Relaxed structures: Ga2Si2O7

A uniaxial stress strained Ga2Si2O7 along [001]. Positive strain is tensile. Indices refer to the conventional cell of the ordered crystal (C2/m). The atoms and the rest of the lattice relaxed, so that the only stress is the imposed one.

Ga2Si2O7 (C2/m), -1.2% uniaxial strain along [001], relaxed in r2SCAN (VASP):
{"group": "C2/m", "cell": {"a": 6.268, "b": 8.143, "c": 4.613, "beta": 104.47}, "sites": [["Ga", "4g", 0, 0.311, 0], ["O", "2c", 0, 0, 0.5], ["O", "4i", 0.0927, 0.5, 0.2713], ["O", "8j", 0.2317, 0.1663, 0.2088], ["Si", "4i", 0.2259, 0, 0.4038]]}

Ga2Si2O7 (C2/m), -1.2% uniaxial strain along [001], relaxed in PBEsol (Quantum ESPRESSO):
{"group": "C2/m", "cell": {"a": 6.171, "b": 8.21, "c": 4.622, "beta": 103.3}, "sites": [["Ga", "4g", 0, 0.3101, 0], ["O", "2c", 0, 0, 0.5], ["O", "4i", 0.0886, 0.5, 0.2712], ["O", "8j", 0.2342, 0.1675, 0.2092], ["Si", "4i", 0.2321, 0, 0.4026]]}

Ga2Si2O7 (C2/m), -2.4% uniaxial strain along [001], relaxed in r2SCAN (VASP):
{"group": "C2/m", "cell": {"a": 6.277, "b": 8.187, "c": 4.556, "beta": 104.23}, "sites": [["Ga", "4g", 0, 0.3108, 0], ["O", "2c", 0, 0, 0.5], ["O", "4i", 0.093, 0.5, 0.2706], ["O", "8j", 0.2317, 0.166, 0.2083], ["Si", "4i", 0.2257, 0, 0.4031]]}

Ga2Si2O7 (C2/m), -2.4% uniaxial strain along [001], relaxed in PBEsol (Quantum ESPRESSO):
{"group": "C2/m", "cell": {"a": 6.187, "b": 8.251, "c": 4.565, "beta": 103.2}, "sites": [["Ga", "4g", 0, 0.31, 0], ["O", "2c", 0, 0, 0.5], ["O", "4i", 0.089, 0.5, 0.2702], ["O", "8j", 0.2341, 0.1673, 0.209], ["Si", "4i", 0.2315, 0, 0.402]]}

Ga2Si2O7 (C2/m), -3.6% uniaxial strain along [001], relaxed in r2SCAN (VASP):
{"group": "C2/m", "cell": {"a": 6.29, "b": 8.231, "c": 4.5, "beta": 104.09}, "sites": [["Ga", "4g", 0, 0.3108, 0], ["O", "2c", 0, 0, 0.5], ["O", "4i", 0.0934, 0.5, 0.2702], ["O", "8j", 0.2314, 0.1657, 0.2076], ["Si", "4i", 0.2252, 0, 0.4021]]}

Ga2Si2O7 (C2/m), -3.6% uniaxial strain along [001], relaxed in PBEsol (Quantum ESPRESSO):
{"group": "C2/m", "cell": {"a": 6.204, "b": 8.294, "c": 4.509, "beta": 103.08}, "sites": [["Ga", "4g", 0, 0.3098, 0], ["O", "2c", 0, 0, 0.5], ["O", "4i", 0.0895, 0.5, 0.2694], ["O", "8j", 0.234, 0.167, 0.2087], ["Si", "4i", 0.2309, 0, 0.4014]]}

Ga2Si2O7 (C2/m), -3.6% uniaxial strain along [001], other dimensions held, relaxed in r2SCAN (VASP):
{"group": "C2/m", "cell": {"a": 6.25, "b": 8.101, "c": 4.501, "beta": 104.28}, "sites": [["Ga", "4g", 0, 0.3099, 0], ["O", "2c", 0, 0, 0.5], ["O", "4i", 0.0921, 0.5, 0.2693], ["O", "8j", 0.233, 0.1673, 0.21], ["Si", "4i", 0.2263, 0, 0.4038]]}

Ga2Si2O7 (C2/m), -3.6% uniaxial strain along [001], other dimensions held, relaxed in PBEsol (Quantum ESPRESSO):
{"group": "C2/m", "cell": {"a": 6.146, "b": 8.17, "c": 4.51, "beta": 102.98}, "sites": [["Ga", "4g", 0, 0.3088, 0], ["O", "2c", 0, 0, 0.5], ["O", "4i", 0.088, 0.5, 0.2685], ["O", "8j", 0.2356, 0.1689, 0.2115], ["Si", "4i", 0.233, 0, 0.403]]}
